Relaxed structures: CdS

Films of CdS with (10-10) faces were cut to different thicknesses. Each has the bulk's composition, and bare surfaces. The in-plane lattice was held at the bulk's, and all atoms relaxed.

The (10-10) surface of CdS (P63mc), 3.6 Å film, relaxed in PBE (Quantum ESPRESSO):
4
Lattice="4.2035 0 0 0 6.8402 0 0 0 14.2125" pbc="T T F"
S 2.102 4.423 6.255
Cd 0 3.258 6.93
Cd 2.102 6.679 7.282
S 0 1.003 7.958
